Computed properties of Bi2O5 (C2/c)

This crystal was modelled from Sb2O5 (C2/c) by replacing Sb by Bi.

How was it computed?
We optimised the atoms and lattice with plane-wave r2SCAN in VASP, keeping the symmetry. We then ran HLE17 (VASP) on the result. For comparison we relaxed it with PBEsol (Quantum ESPRESSO) and the machine-learned potential MACE-MPA-0.

Computing times, on virtual CPUs of a shared AMD EPYC server
Method | k-points | One run
r2SCAN (VASP) | 8×8×6 | not given
r2SCAN (GPAW) | 8×8×6 | 18 min on 8 CPUs
PBEsol (Quantum ESPRESSO) | 8×8×6 | not given
HLE17 (VASP) | 8×8×6 | not given
MACE-MPA-0 | n/a | under 1 s on 1 CPU
One run is the wall time to compute the 14-atom cell from scratch, at fixed geometry with those k-points, plus any analysis of its bands, orbitals and charges, which differs between methods.

HLE17 is the meta-GGA TPSS with its exchange raised by a quarter and its correlation halved, for band gaps. The density of states is a broadened average over interpolated bands, and can be 20% or more from the value at the Fermi level itself.

What does the calculation predict?
Property | r2SCAN | PBEsol | MACE-MPA-0 | HLE17
Formation energy (eV/atom) | −0.762 | −0.657 | −0.819 | n/a
Volume per atom (Å³) | 13.54 | 13.62 | 14.40 | n/a
Bulk modulus (GPa) | n/a | n/a | 71 | n/a
Density of states within 0.4 eV of E_F (states/eV per atom) | 0.52 | 0.55 | n/a | 0.62

It has no band gap in r2SCAN, and the states at the Fermi level are mainly O p.

What is known of its stability?
At 0 K, MACE-MPA-0 finds no imaginary vibration in a supercell of 28 atoms.

Where are the atoms?
The crystal is monoclinic, C2/c (No. 15), with a = 13.496 Å, b = 5.038 Å, c = 5.764 Å, β = 104.6°. Its sites are O 4e (0, 0.436, 1/4), 8f (0.4032, 0.406, 0.068), 8f (0.2965, 0.081, 0.378); Bi 8f (0.1372, 0.243, 0.272).